Relaxed structures: ZnSiAs2

In ZnSiAs2, every Si atom was replaced by Ge or Sn. Each began in the structure of ZnSiAs2, and the atoms and the lattice relaxed within its symmetry.

ZnGeAs2 (I-42d), held on the lattice of ZnSiAs2, relaxed in PBEsol (VASP):
{"group": "I-42d", "cell": {"a": 5.595, "c": 10.932}, "sites": [["As", "8d", 0.2482, 0.25, 0.125], ["Ge", "4b", 0, 0, 0.5], ["Zn", "4a", 0, 0, 0]]}
